Relaxed structures: ZnSiO3

Films of ZnSiO3 with (001) faces were cut to different thicknesses. Each has the bulk's composition, and bare surfaces. Indices refer to the conventional cell of the ordered crystal (C2/m). The in-plane lattice was held at the bulk's, and all atoms relaxed.

The (001) surface of ZnSiO3 (C2/m), 5.5 Å film, relaxed in PBEsol (Quantum ESPRESSO):
10
Lattice="2.818 0 0 -1.409 6.0935 0 0 0 17.0592" pbc="T T F"
O 0 2.044 6.464
O 0 6.023 7.058
Zn 1.409 4.809 7.247
Si 1.409 1.64 7.334
O 1.409 3.228 8.265
O 0 1.345 8.794
Si 0 2.933 9.725
Zn 1.409 5.857 9.812
O 0 4.643 10.001
O 1.409 2.528 10.596

The (001) surface of ZnSiO3 (C2/m), 11.0 Å film, relaxed in PBEsol (Quantum ESPRESSO):
20
Lattice="2.818 0 0 -1.409 6.0935 0 0 0 22.5813" pbc="T T F"
O 0 2.076 6.424
O 0 6.078 6.973
Si 1.409 1.643 7.235
Zn 1.409 4.965 7.472
O 1.409 3.206 8.206
O 0 1.378 8.846
Si 0 3.024 9.495
O 0 4.743 9.606
Zn 1.409 5.987 10.127
O 1.409 2.752 10.558
O 0 0.3 12.023
Zn 1.409 3.158 12.455
O 0 4.402 12.975
Si 1.409 0.027 13.086
O 1.409 1.674 13.735
O 1.409 5.939 14.376
Zn 1.409 4.179 15.109
Si 0 1.408 15.347
O 0 3.067 15.609
O 1.409 0.976 16.158

The (001) surface of ZnSiO3 (C2/m), 16.6 Å film, relaxed in PBEsol (Quantum ESPRESSO):
30
Lattice="2.818 0 0 -1.409 6.0935 0 0 0 28.1034" pbc="T T F"
O 0 2.067 6.429
O 0 6.067 6.977
Si 1.409 1.633 7.241
Zn 1.409 4.953 7.474
O 1.409 3.198 8.212
O 0 1.367 8.845
Si 0 3.012 9.502
O 0 4.734 9.618
Zn 1.409 5.978 10.128
O 1.409 2.728 10.561
O 0 0.376 12.024
Zn 1.409 3.213 12.448
O 0 4.441 12.786
Si 0 6.076 13.04
O 1.409 1.676 13.733
O 1.409 5.948 14.37
Si 0 1.548 15.064
O 0 3.183 15.317
Zn 1.409 4.411 15.655
O 1.409 1.154 16.079
O 1.409 4.896 17.543
Zn 1.409 1.646 17.975
O 0 2.89 18.485
Si 0 4.612 18.601
O 1.409 0.164 19.259
O 1.409 4.426 19.891
Zn 1.409 2.67 20.629
Si 1.409 5.991 20.863
O 0 1.557 21.126
O 0 5.557 21.674

The (001) surface of ZnSiO3 (C2/m), 22.1 Å film, relaxed in PBEsol (Quantum ESPRESSO):
40
Lattice="2.818 0 0 -1.409 6.0935 0 0 0 33.6254" pbc="T T F"
O 0 2.09 6.428
O 0 6.09 6.975
Si 1.409 1.656 7.239
Zn 1.409 4.976 7.472
O 1.409 3.221 8.211
O 0 1.39 8.843
Si 0 3.034 9.501
O 0 4.756 9.616
Zn 1.409 6 10.126
O 1.409 2.75 10.559
O 0 0.393 12.022
Zn 1.409 3.226 12.449
O 0 4.456 12.779
Si 0 6.09 13.036
O 1.409 1.687 13.733
O 1.409 5.959 14.368
Si 0 1.558 15.064
O 0 3.197 15.303
Zn 1.409 4.421 15.648
O 1.409 1.161 16.079
O 1.409 4.942 17.547
Zn 1.409 1.682 17.978
O 0 2.906 18.322
Si 0 4.545 18.562
O 1.409 0.144 19.257
O 1.409 4.416 19.893
Si 0 0.013 20.589
O 0 1.646 20.846
Zn 1.409 2.877 21.177
O 0 5.71 21.603
O 1.409 3.353 23.067
Zn 1.409 0.102 23.5
O 0 1.347 24.01
Si 0 3.068 24.125
O 0 4.713 24.783
O 1.409 2.881 25.414
Zn 1.409 1.126 26.153
Si 1.409 4.446 26.386
O 0 0.013 26.65
O 0 4.012 27.198
